Relaxed structures: YPt3Ga3

In YPt3Ga3, one Y atom in 4 was replaced by Sr or Gd. All runs used one cell of 28 atoms, in which the atoms and the lattice relaxed.

YPt3Ga3 (R-3), relaxed in PBEsol:
{"group": "R-3", "cell": {"a": 6.788, "c": 18.085}, "sites": [["Ga", "18f", 0.0251, 0.4159, 0.377], ["Pt", "18f", 0.0088, 0.2454, 0.5706], ["Y", "6c", 0, 0, 0.1606]]}

YPt3Ga3 (R-3), relaxed in r2SCAN:
{"group": "R-3", "cell": {"a": 6.814, "c": 18.438}, "sites": [["Ga", "18f", 0.0222, 0.6078, 0.3775], ["Pt", "18f", 0.0086, 0.7626, 0.574], ["Y", "6c", 0, 0, 0.1611]]}

Sr substituting for Y in YPt3Ga3 (R-3), 1 in 4, relaxed in PBEsol:
{"group": "R3", "cell": {"a": 6.807, "c": 36.587}, "sites": [["Ga", "9b", 0.0236, 0.6051, 0.8124], ["Ga", "9b", 0.0242, 0.6086, 0.3103], ["Ga", "9b", 0.0825, 0.3576, 0.5229], ["Ga", "9b", 0.0845, 0.358, 0.0209], ["Pt", "9b", 0, 0.2374, 0.7881], ["Pt", "9b", 0.0085, 0.7629, 0.215], ["Pt", "9b", 0.016, 0.7695, 0.712], ["Pt", "9b", 0.0963, 0.421, 0.9518], ["Sr", "3a", 0, 0, 0.4194], ["Y", "3a", 0, 0, 0.0805], ["Y", "3a", 0, 0, 0.5804], ["Y", "3a", 0, 0, 0.9195]]}

Sr substituting for Y in YPt3Ga3 (R-3), 1 in 4, relaxed in r2SCAN:
{"group": "R3", "cell": {"a": 6.826, "c": 37.727}, "sites": [["Ga", "9b", 0.0198, 0.4141, 0.8095], ["Ga", "9b", 0.0225, 0.4182, 0.3126], ["Ga", "9b", 0.0809, 0.7278, 0.0239], ["Ga", "9b", 0.0845, 0.7309, 0.5208], ["Pt", "9b", 0.0005, 0.2384, 0.2085], ["Pt", "9b", 0.0082, 0.2459, 0.7132], ["Pt", "9b", 0.0955, 0.6747, 0.4533], ["Pt", "9b", 0.1021, 0.6826, 0.958], ["Sr", "3a", 0, 0, 0.5809], ["Y", "3a", 0, 0, 0.0809], ["Y", "3a", 0, 0, 0.4192], ["Y", "3a", 0, 0, 0.9195]]}

Gd substituting for Y in YPt3Ga3 (R-3), 1 in 4, spin-polarized, relaxed in PBEsol:
{"group": "R3", "cell": {"a": 6.791, "c": 36.241}, "sites": [["Ga", "9b", 0.0249, 0.6095, 0.3113], ["Ga", "9b", 0.0258, 0.6097, 0.8118], ["Ga", "9b", 0.0821, 0.3579, 0.0216], ["Ga", "9b", 0.0822, 0.3579, 0.522], ["Gd", "3a", 0, 0, 0.4196], ["Pt", "9b", 0.0087, 0.7631, 0.2148], ["Pt", "9b", 0.0094, 0.7638, 0.7144], ["Pt", "9b", 0.0964, 0.4209, 0.9519], ["Pt", "9b", 0.0966, 0.4214, 0.4522], ["Y", "3a", 0, 0, 0.0803], ["Y", "3a", 0, 0, 0.5804], ["Y", "3a", 0, 0, 0.9196]]}

Gd substituting for Y in YPt3Ga3 (R-3), 1 in 4, spin-polarized, relaxed in r2SCAN:
{"group": "R3", "cell": {"a": 6.815, "c": 37.004}, "sites": [["Ga", "9b", 0.0216, 0.4143, 0.811], ["Ga", "9b", 0.0218, 0.4144, 0.3116], ["Ga", "9b", 0.0809, 0.7256, 0.0223], ["Ga", "9b", 0.0818, 0.7254, 0.5217], ["Gd", "3a", 0, 0, 0.5806], ["Pt", "9b", 0.0082, 0.2455, 0.2124], ["Pt", "9b", 0.0086, 0.246, 0.7131], ["Pt", "9b", 0.096, 0.6751, 0.4536], ["Pt", "9b", 0.0966, 0.6761, 0.9542], ["Y", "3a", 0, 0, 0.0806], ["Y", "3a", 0, 0, 0.4194], ["Y", "3a", 0, 0, 0.9195]]}
